Relaxed structures: AgCrSe2

In AgCrSe2, one Se atom in 14 (6-fold site) was replaced by S or Cl. All runs used one cell of 28 atoms, in which the atoms and the lattice relaxed.

S substituting for Se (6-fold site) in AgCrSe2 (R3m), 1 in 14, spin-polarized, relaxed in PBE (VASP):
{"group": "R3", "cell": {"a": 9.886, "c": 21.024}, "sites": [["Ag", "3a", 0, 0, 0.1504], ["Ag", "9b", 0.0389, 0.8435, 0.8177], ["Ag", "9b", 0.1403, 0.4324, 0.1499], ["Cr", "3a", 0, 0, 0.0028], ["Cr", "9b", 0.0479, 0.8124, 0.6664], ["Cr", "9b", 0.1424, 0.4286, 0.0008], ["S", "3a", 0, 0, 0.724], ["Se", "3a", 0, 0, 0.2717], ["Se", "9b", 0.0464, 0.8106, 0.9389], ["Se", "9b", 0.0484, 0.8066, 0.4009], ["Se", "9b", 0.1418, 0.4235, 0.7354], ["Se", "9b", 0.142, 0.4268, 0.2706]]}

Cl substituting for Se (6-fold site) in AgCrSe2 (R3m), 1 in 14, spin-polarized, relaxed in PBE (VASP):
{"group": "R3", "cell": {"a": 9.939, "c": 21.329}, "sites": [["Ag", "3a", 0, 0, 0.8479], ["Ag", "9b", 0.0608, 0.2526, 0.5169], ["Ag", "9b", 0.0754, 0.7409, 0.8419], ["Cl", "3a", 0, 0, 0.2731], ["Cr", "3a", 0, 0, 0.0022], ["Cr", "9b", 0.0511, 0.2384, 0.6658], ["Cr", "9b", 0.142, 0.7108, 0.002], ["Se", "3a", 0, 0, 0.7271], ["Se", "9b", 0.0459, 0.2423, 0.3965], ["Se", "9b", 0.0529, 0.239, 0.936], ["Se", "9b", 0.1383, 0.7133, 0.7283], ["Se", "9b", 0.1434, 0.7187, 0.2658]]}
